Relaxed structures: KNbO3

Biaxial strain was applied to KNbO3 in the (110) plane. Positive strain is tensile. The atoms and the rest of the lattice relaxed, so that the only stress is the imposed one.

KNbO3 (P4mm), -2% biaxial strain in the (110) plane, relaxed in HSE06 (VASP):
{"group": "Cmm2", "cell": {"a": 5.482, "b": 5.665, "c": 4.051}, "sites": [["K", "2a", 0, 0, 0.0011], ["Nb", "2b", 0, 0.5, 0.4839], ["O", "2b", 0, 0.5, 0.0303], ["O", "4c", 0.25, 0.25, 0.5248]]}

KNbO3 (P4mm), -2% biaxial strain in the (110) plane, relaxed in PBEsol (VASP):
{"group": "Cmm2", "cell": {"a": 5.503, "b": 5.695, "c": 3.979}, "sites": [["K", "2a", 0, 0, 0.006], ["Nb", "2b", 0, 0.5, 0.4947], ["O", "2b", 0, 0.5, 0.0206], ["O", "4c", 0.25, 0.25, 0.5218]]}

KNbO3 (P4mm), -2% biaxial strain in the (110) plane, relaxed in r2SCAN (VASP):
{"group": "Cmm2", "cell": {"a": 5.512, "b": 5.699, "c": 4.02}, "sites": [["K", "2a", 0, 0, 0.004], ["Nb", "2b", 0, 0.5, 0.4892], ["O", "2b", 0, 0.5, 0.0248], ["O", "4c", 0.25, 0.25, 0.5235]]}

KNbO3 (P4mm), -1% biaxial strain in the (110) plane, relaxed in HSE06 (VASP):
{"group": "Cmm2", "cell": {"a": 5.538, "b": 5.629, "c": 4.092}, "sites": [["K", "2a", 0, 0, 0.9991], ["Nb", "2b", 0, 0.5, 0.4811], ["O", "2b", 0, 0.5, 0.034], ["O", "4c", 0.25, 0.25, 0.5254]]}

KNbO3 (P4mm), -1% biaxial strain in the (110) plane, relaxed in PBEsol (VASP):
{"group": "Cmm2", "cell": {"a": 5.559, "b": 5.654, "c": 4.02}, "sites": [["K", "2a", 0, 0, 0.0038], ["Nb", "2b", 0, 0.5, 0.4904], ["O", "2b", 0, 0.5, 0.024], ["O", "4c", 0.25, 0.25, 0.5234]]}

KNbO3 (P4mm), -1% biaxial strain in the (110) plane, relaxed in r2SCAN (VASP):
{"group": "Cmm2", "cell": {"a": 5.568, "b": 5.661, "c": 4.061}, "sites": [["K", "2a", 0, 0, 0.0019], ["Nb", "2b", 0, 0.5, 0.4856], ["O", "2b", 0, 0.5, 0.0283], ["O", "4c", 0.25, 0.25, 0.5246]]}

KNbO3 (P4mm), +1% biaxial strain in the (110) plane, relaxed in HSE06 (VASP):
{"group": "Cmm2", "cell": {"a": 5.561, "b": 5.65, "c": 4.175}, "sites": [["K", "2a", 0, 0, 0.0053], ["Nb", "2b", 0, 0.5, 0.5239], ["O", "2b", 0, 0.5, 0.9583], ["O", "4c", 0.25, 0.25, 0.4738]]}

KNbO3 (P4mm), +1% biaxial strain in the (110) plane, relaxed in PBEsol (VASP):
{"group": "Cmm2", "cell": {"a": 5.578, "b": 5.671, "c": 4.101}, "sites": [["K", "2a", 0, 0, 0.0006], ["Nb", "2b", 0, 0.5, 0.5163], ["O", "2b", 0, 0.5, 0.9687], ["O", "4c", 0.25, 0.25, 0.4747]]}

KNbO3 (P4mm), +1% biaxial strain in the (110) plane, relaxed in r2SCAN (VASP):
{"group": "Cmm2", "cell": {"a": 5.589, "b": 5.681, "c": 4.143}, "sites": [["K", "2a", 0, 0, 0.0024], ["Nb", "2b", 0, 0.5, 0.52], ["O", "2b", 0, 0.5, 0.9644], ["O", "4c", 0.25, 0.25, 0.4741]]}

KNbO3 (P4mm), +2% biaxial strain in the (110) plane, relaxed in HSE06 (VASP):
{"group": "Cmm2", "cell": {"a": 5.53, "b": 5.706, "c": 4.216}, "sites": [["K", "2a", 0, 0, 0.0076], ["Nb", "2b", 0, 0.5, 0.5259], ["O", "2b", 0, 0.5, 0.9544], ["O", "4c", 0.25, 0.25, 0.4736]]}

KNbO3 (P4mm), +2% biaxial strain in the (110) plane, relaxed in PBEsol (VASP):
{"group": "Cmm2", "cell": {"a": 5.543, "b": 5.727, "c": 4.141}, "sites": [["K", "2a", 0, 0, 0.0029], ["Nb", "2b", 0, 0.5, 0.519], ["O", "2b", 0, 0.5, 0.9648], ["O", "4c", 0.25, 0.25, 0.4742]]}

KNbO3 (P4mm), +2% biaxial strain in the (110) plane, relaxed in r2SCAN (VASP):
{"group": "Cmm2", "cell": {"a": 5.556, "b": 5.737, "c": 4.184}, "sites": [["K", "2a", 0, 0, 0.0046], ["Nb", "2b", 0, 0.5, 0.5224], ["O", "2b", 0, 0.5, 0.9606], ["O", "4c", 0.25, 0.25, 0.4738]]}

KNbO3 (P4mm), +2% biaxial strain in the (110) plane, other dimensions held, relaxed in HSE06 (VASP):
{"group": "Cmm2", "cell": {"a": 5.594, "b": 5.706, "c": 4.216}, "sites": [["K", "2a", 0, 0, 0.0073], ["Nb", "2b", 0, 0.5, 0.5253], ["O", "2b", 0, 0.5, 0.9535], ["O", "4c", 0.25, 0.25, 0.4745]]}

KNbO3 (P4mm), +2% biaxial strain in the (110) plane, other dimensions held, relaxed in PBEsol (VASP):
{"group": "Cmm2", "cell": {"a": 5.615, "b": 5.727, "c": 4.141}, "sites": [["K", "2a", 0, 0, 0.0026], ["Nb", "2b", 0, 0.5, 0.5183], ["O", "2b", 0, 0.5, 0.964], ["O", "4c", 0.25, 0.25, 0.4751]]}

KNbO3 (P4mm), +2% biaxial strain in the (110) plane, other dimensions held, relaxed in r2SCAN (VASP):
{"group": "Cmm2", "cell": {"a": 5.624, "b": 5.737, "c": 4.184}, "sites": [["K", "2a", 0, 0, 0.0043], ["Nb", "2b", 0, 0.5, 0.5218], ["O", "2b", 0, 0.5, 0.9598], ["O", "4c", 0.25, 0.25, 0.4747]]}
